Relaxed structures: TaTe2

In TaTe2, one Ta atom in 9 (site 1 of 2) was replaced by Ti, La or Hf. All runs used one cell of 27 atoms, in which the atoms and the lattice relaxed.

TaTe2 (C2/m), relaxed in rev-vdW-DF2 (CP2K):
{"group": "C2/m", "cell": {"a": 15.065, "b": 3.696, "c": 9.577, "beta": 111.81}, "sites": [["Ta", "2a", 0, 0, 0], ["Ta", "4i", 0.1393, 0.5, 0.2909], ["Te", "4i", 0.0065, 0, 0.3072], ["Te", "4i", 0.1475, 0.5, 0.0147], ["Te", "4i", 0.2044, 0.5, 0.6211]]}

Ti substituting for Ta (site 1 of 2) in TaTe2 (C2/m), 1 in 9, relaxed in r2SCAN+D3(BJ) (our DFT code):
{"group": "C2/m", "cell": {"a": 14.79, "b": 11.001, "c": 9.423, "beta": 110.54}, "sites": [["Ta", "4g", 0, 0.3319, 0], ["Ta", "4i", 0.1387, 0.5, 0.2897], ["Ta", "8j", 0.1417, 0.17, 0.2939], ["Te", "4i", 0.0081, 0, 0.305], ["Te", "4i", 0.147, 0.5, 0.0117], ["Te", "4i", 0.2042, 0.5, 0.6192], ["Te", "8j", 0.0056, 0.3334, 0.3073], ["Te", "8j", 0.1468, 0.1647, 0.0143], ["Te", "8j", 0.2035, 0.1652, 0.6226], ["Ti", "2a", 0, 0, 0]]}

Ti substituting for Ta (site 1 of 2) in TaTe2 (C2/m), 1 in 9, relaxed in rVV10 (our DFT code):
{"group": "C2/m", "cell": {"a": 15.016, "b": 11.141, "c": 9.561, "beta": 110.6}, "sites": [["Ta", "4g", 0, 0.335, 0], ["Ta", "4i", 0.1384, 0.5, 0.2884], ["Ta", "8j", 0.1408, 0.1706, 0.2925], ["Te", "4i", 0.008, 0, 0.3061], ["Te", "4i", 0.1487, 0.5, 0.0108], ["Te", "4i", 0.2043, 0.5, 0.6196], ["Te", "8j", 0.005, 0.3339, 0.3082], ["Te", "8j", 0.1464, 0.1652, 0.0133], ["Te", "8j", 0.2032, 0.1654, 0.6228], ["Ti", "2a", 0, 0, 0]]}

Ti substituting for Ta (site 1 of 2) in TaTe2 (C2/m), 1 in 9, relaxed in rev-vdW-DF2 (CP2K):
{"group": "C2/m", "cell": {"a": 15.023, "b": 11.117, "c": 9.546, "beta": 111.05}, "sites": [["Ta", "4g", 0, 0.3368, 0], ["Ta", "4i", 0.1398, 0.5, 0.2901], ["Ta", "8j", 0.1425, 0.1712, 0.2952], ["Te", "4i", 0.0099, 0, 0.3051], ["Te", "4i", 0.1487, 0.5, 0.0122], ["Te", "4i", 0.2039, 0.5, 0.6204], ["Te", "8j", 0.0066, 0.3342, 0.3077], ["Te", "8j", 0.1454, 0.1658, 0.0151], ["Te", "8j", 0.2026, 0.1652, 0.6243], ["Ti", "2a", 0, 0, 0]]}

La substituting for Ta (site 1 of 2) in TaTe2 (C2/m), 1 in 9, relaxed in r2SCAN+D3(BJ) (our DFT code):
{"group": "C2/m", "cell": {"a": 15.016, "b": 11.422, "c": 9.378, "beta": 109.33}, "sites": [["La", "2a", 0, 0, 0], ["Ta", "4g", 0, 0.3626, 0], ["Ta", "4i", 0.1484, 0.5, 0.2933], ["Ta", "8j", 0.1588, 0.1973, 0.3198], ["Te", "4i", 0.0402, 0, 0.3362], ["Te", "4i", 0.1532, 0.5, 0.0054], ["Te", "4i", 0.2114, 0.5, 0.6234], ["Te", "8j", 0.0121, 0.341, 0.3098], ["Te", "8j", 0.1486, 0.1891, 0.0275], ["Te", "8j", 0.1937, 0.1591, 0.6413]]}

La substituting for Ta (site 1 of 2) in TaTe2 (C2/m), 1 in 9, relaxed in rVV10 (our DFT code):
{"group": "C2/m", "cell": {"a": 15.205, "b": 11.581, "c": 9.501, "beta": 109.47}, "sites": [["La", "2a", 0, 0, 0], ["Ta", "4g", 0, 0.365, 0], ["Ta", "4i", 0.1468, 0.5, 0.2895], ["Ta", "8j", 0.1578, 0.1986, 0.3176], ["Te", "4i", 0.0386, 0, 0.3358], ["Te", "4i", 0.1551, 0.5, 0.0032], ["Te", "4i", 0.2122, 0.5, 0.6221], ["Te", "8j", 0.0107, 0.3412, 0.3108], ["Te", "8j", 0.1484, 0.189, 0.0257], ["Te", "8j", 0.1933, 0.159, 0.6411]]}

La substituting for Ta (site 1 of 2) in TaTe2 (C2/m), 1 in 9, relaxed in rev-vdW-DF2 (CP2K):
{"group": "C2/m", "cell": {"a": 15.296, "b": 11.498, "c": 9.515, "beta": 110.4}, "sites": [["La", "2a", 0, 0, 0], ["Ta", "4g", 0, 0.3644, 0], ["Ta", "4i", 0.1475, 0.5, 0.2907], ["Ta", "8j", 0.1587, 0.1957, 0.3183], ["Te", "4i", 0.0382, 0, 0.3347], ["Te", "4i", 0.1539, 0.5, 0.0051], ["Te", "4i", 0.2106, 0.5, 0.6218], ["Te", "8j", 0.0134, 0.3402, 0.3102], ["Te", "8j", 0.1479, 0.1886, 0.0266], ["Te", "8j", 0.1942, 0.1595, 0.6404]]}

Hf substituting for Ta (site 1 of 2) in TaTe2 (C2/m), 1 in 9, relaxed in r2SCAN+D3(BJ) (our DFT code):
{"group": "C2/m", "cell": {"a": 14.869, "b": 11.024, "c": 9.453, "beta": 110.6}, "sites": [["Hf", "2a", 0, 0, 0], ["Ta", "4g", 0, 0.3301, 0], ["Ta", "4i", 0.1385, 0.5, 0.2901], ["Ta", "8j", 0.1422, 0.1702, 0.2945], ["Te", "4i", 0.0099, 0, 0.3117], ["Te", "4i", 0.1457, 0.5, 0.0124], ["Te", "4i", 0.2044, 0.5, 0.6185], ["Te", "8j", 0.0064, 0.3334, 0.3072], ["Te", "8j", 0.1497, 0.1682, 0.0159], ["Te", "8j", 0.204, 0.165, 0.6223]]}

Hf substituting for Ta (site 1 of 2) in TaTe2 (C2/m), 1 in 9, relaxed in rVV10 (our DFT code):
{"group": "C2/m", "cell": {"a": 15.075, "b": 11.163, "c": 9.591, "beta": 110.7}, "sites": [["Hf", "2a", 0, 0, 0], ["Ta", "4g", 0, 0.331, 0], ["Ta", "4i", 0.138, 0.5, 0.2888], ["Ta", "8j", 0.1412, 0.1702, 0.2927], ["Te", "4i", 0.0091, 0, 0.3123], ["Te", "4i", 0.1466, 0.5, 0.0115], ["Te", "4i", 0.2042, 0.5, 0.6189], ["Te", "8j", 0.0056, 0.3335, 0.308], ["Te", "8j", 0.1501, 0.1683, 0.0148], ["Te", "8j", 0.2037, 0.1653, 0.6222]]}

Hf substituting for Ta (site 1 of 2) in TaTe2 (C2/m), 1 in 9, relaxed in rev-vdW-DF2 (CP2K):
{"group": "C2/m", "cell": {"a": 15.089, "b": 11.136, "c": 9.573, "beta": 111.09}, "sites": [["Hf", "2a", 0, 0, 0], ["Ta", "4g", 0, 0.3351, 0], ["Ta", "4i", 0.1396, 0.5, 0.2907], ["Ta", "8j", 0.143, 0.1714, 0.2958], ["Te", "4i", 0.0114, 0, 0.3115], ["Te", "4i", 0.1474, 0.5, 0.0129], ["Te", "4i", 0.2041, 0.5, 0.6198], ["Te", "8j", 0.0072, 0.3341, 0.3075], ["Te", "8j", 0.1484, 0.169, 0.0165], ["Te", "8j", 0.203, 0.1651, 0.6237]]}
